Relaxed structures: CrC

Biaxial strain was applied to CrC in the (001) plane. Positive strain is tensile. The atoms and the rest of the lattice relaxed, so that the only stress is the imposed one.

CrC (Fm-3m), spin-polarized, relaxed in AM05 (SIESTA):
{"group": "Fm-3m", "cell": {"a": 4.029}, "sites": [["C", "4b", 0, 0, 0.5], ["Cr", "4a", 0, 0, 0]]}

CrC (Fm-3m), -1% biaxial strain in the (001) plane, spin-polarized, relaxed in PBEsol (VASP):
{"group": "I4/mmm", "cell": {"a": 2.823, "c": 4.056}, "sites": [["C", "2b", 0, 0, 0.5], ["Cr", "2a", 0, 0, 0]]}

CrC (Fm-3m), -1% biaxial strain in the (001) plane, spin-polarized, relaxed in r2SCAN (VASP) (doubtful):
{"group": "I4/mmm", "cell": {"a": 2.904, "c": 4.193}, "sites": [["C", "2b", 0, 0, 0.5], ["Cr", "2a", 0, 0, 0]]}

CrC (Fm-3m), -2% biaxial strain in the (001) plane, spin-polarized, relaxed in PBEsol (VASP):
{"group": "I4/mmm", "cell": {"a": 2.795, "c": 4.079}, "sites": [["C", "2b", 0, 0, 0.5], ["Cr", "2a", 0, 0, 0]]}

CrC (Fm-3m), -2% biaxial strain in the (001) plane, spin-polarized, relaxed in r2SCAN (VASP) (doubtful):
{"group": "I4/mmm", "cell": {"a": 2.874, "c": 4.232}, "sites": [["C", "2b", 0, 0, 0.5], ["Cr", "2a", 0, 0, 0]]}

CrC (Fm-3m), -2% biaxial strain in the (001) plane, spin-polarized, relaxed in AM05 (SIESTA):
{"group": "I4/mmm", "cell": {"a": 2.792, "c": 4.067}, "sites": [["C", "2b", 0, 0, 0.5], ["Cr", "2a", 0, 0, 0]]}

CrC (Fm-3m), -3% biaxial strain in the (001) plane, spin-polarized, relaxed in PBEsol (VASP):
{"group": "I4/mmm", "cell": {"a": 2.766, "c": 4.093}, "sites": [["C", "2b", 0, 0, 0.5], ["Cr", "2a", 0, 0, 0]]}

CrC (Fm-3m), -3% biaxial strain in the (001) plane, spin-polarized, relaxed in r2SCAN (VASP) (doubtful):
{"group": "I4/mmm", "cell": {"a": 2.845, "c": 4.269}, "sites": [["C", "2b", 0, 0, 0.5], ["Cr", "2a", 0, 0, 0]]}

CrC (Fm-3m), -3% biaxial strain in the (001) plane, spin-polarized, relaxed in AM05 (SIESTA):
{"group": "I4/mmm", "cell": {"a": 2.763, "c": 4.093}, "sites": [["C", "2b", 0, 0, 0.5], ["Cr", "2a", 0, 0, 0]]}

CrC (Fm-3m), -3% biaxial strain in the (001) plane, other dimensions held, spin-polarized, relaxed in PBEsol (VASP):
{"group": "I4/mmm", "cell": {"a": 2.766, "c": 4.033}, "sites": [["C", "2b", 0, 0, 0.5], ["Cr", "2a", 0, 0, 0]]}

CrC (Fm-3m), -3% biaxial strain in the (001) plane, other dimensions held, spin-polarized, relaxed in r2SCAN (VASP) (doubtful):
{"group": "I4/mmm", "cell": {"a": 2.845, "c": 4.148}, "sites": [["C", "2b", 0, 0, 0.5], ["Cr", "2a", 0, 0, 0]]}

CrC (Fm-3m), -3% biaxial strain in the (001) plane, other dimensions held, spin-polarized, relaxed in AM05 (SIESTA):
{"group": "I4/mmm", "cell": {"a": 2.763, "c": 4.029}, "sites": [["C", "2b", 0, 0, 0.5], ["Cr", "2a", 0, 0, 0]]}
